Crystal record: HfZr2O (C2)

This crystal was derived from Zr3O (P6322) by replacing 33.3% of the Zr by Hf in an ordered pattern.

Method
We optimised the atoms and lattice with plane-wave r2SCAN in VASP, keeping the symmetry. For comparison we relaxed it with PBEsol (VASP), the machine-learned potential MACE-MPA-0 and SG4 (VASP).

Computing times, on virtual CPUs of a shared AMD EPYC server
Method | k-points | One run
r2SCAN (VASP) | 7×7×7 | 2.9 min on 8 CPUs
PBEsol (VASP) | 7×7×7 | 4 min on 2 CPUs
SG4 (VASP) | 7×7×7 | 2 min on 4 CPUs
MACE-MPA-0 | n/a | under 1 s on 1 CPU
One run is the wall time to compute the 8-atom cell from scratch, at fixed geometry with those k-points, plus any analysis of its bands, orbitals and charges, which differs between methods.

SG4 is a GGA for solids, built on the semiclassical atom's expansion to fourth order. The density of states is a broadened average over interpolated bands, and can be 20% or more from the value at the Fermi level itself.

Structure
The crystal is monoclinic (C2). Its primitive cell in POSCAR format:
HfZr2O
1.0
5.5956 0 0.0351
-2.7978 4.8865 -0.0175
0.0324 0 5.161
O Zr Hf
2 4 2
Direct
0.3343 0.6685 0.25
0.6699 0.3398 0.75
0.3341 0.9978 0.9976
0.3414 0.3393 0.4978
0.9979 0.3393 0.0022
0.6638 0.9978 0.5024
0.6589 0.6587 0
0.9998 0.6587 0.5

Properties
Property | Method and value
Formation energy (eV/atom) | r2SCAN gives −1.531, PBEsol gives −1.481, MACE-MPA-0 gives −1.435
Volume per atom (Å³) | r2SCAN gives 17.64, PBEsol gives 17.17, MACE-MPA-0 gives 17.89, SG4 gives 17.22
Bulk modulus (GPa) | MACE-MPA-0 gives 156
Density of states within 0.4 eV of E_F (states/eV per atom) | r2SCAN gives 0.58, PBEsol gives 0.65, SG4 gives 0.64

It has no band gap in r2SCAN, and the states at the Fermi level are mainly Zr d and Hf d.

Stability
At 0 K, MACE-MPA-0 finds no imaginary vibration in a supercell of 64 atoms.